Crystal record: BaGd2Se3 (C2/m)

This crystal was derived from BaLa2Se3 (P-3m1) by replacing La by Gd.

PBEsol: plane-wave DFT, gave the structure
HSE06: hybrid DFT, relaxed for itself
MACE-MPA-0: machine-learned potential, relaxed for itself

Computing times, on virtual CPUs of a shared AMD EPYC server
Method | k-points | One run
PBEsol | 8×5×3 | 88 s on 2 CPUs
r2SCAN | 8×5×3 | 99 s on 2 CPUs
HSE06 | 8×5×3 | 2 min on 16 CPUs
MACE-MPA-0 | n/a | under 1 s on 1 CPU
One run is the wall time to compute the 12-atom cell from scratch, at fixed geometry with those k-points, plus any analysis of its bands, orbitals and charges, which differs between methods.

To within 0.02 Å, the relaxed crystal has the higher symmetry P-3m1. In a test of crystals so near a higher symmetry, about one in twenty had stopped over 1 meV per atom short of its minimum. PBEsol: Without U the 4f levels lie too near the Fermi level. HSE06: An open 4f shell can settle in one of several states, which need not be the lowest. HSE06 tends to make a metal's bands too wide and its moments too large, so a GGA is often nearer to measurement. The density of states is a broadened average over interpolated bands, and can be 20% or more from the value at the Fermi level itself. Bulk BaGd2Se3 was computed with one antiparallel order, which can lower its symmetry. At its relaxed geometry under PBEsol, the parallel order ends about 30 meV per magnetic atom higher, and no other order was tried.

The crystal is monoclinic (C2/m). Its 12-atom cell in fractional coordinates:
a, b, c = 4.185, 7.267, 10.599 Å; α, β, γ = 89.94°, 90°, 90°
Se 0 0 0.5
Se 0 0.3335 0.8038
Se 0.5 0.1665 0.1962
Se 0.5 0.5 0.5
Se 0.5 0.8335 0.8038
Se 0 0.6665 0.1962
Ba 0 0 0
Ba 0.5 0.5 0
Gd 0 0.3329 0.3487
Gd 0.5 0.1671 0.6513
Gd 0.5 0.8329 0.3487
Gd 0 0.6671 0.6513

Property | PBEsol | HSE06 | MACE-MPA-0
Formation energy (eV/atom) | −1.969 | −2.041 | −1.893
Volume per atom (Å³) | 26.86 | 27.72 | 28.41
Bulk modulus (GPa) | 63 | n/a | 58
Density of states within 0.4 eV of E_F (states/eV per atom) | 1.71 | 0.34 | n/a
Shear modulus (GPa) | 36 | n/a | 32
Debye temperature from elasticity (K) | 250 | n/a | 238

It has no band gap in PBEsol, and the states at the Fermi level are mainly Gd f and Gd d. It has none in HSE06 either.

At 0 K, PBEsol finds no imaginary vibration at the zone centre.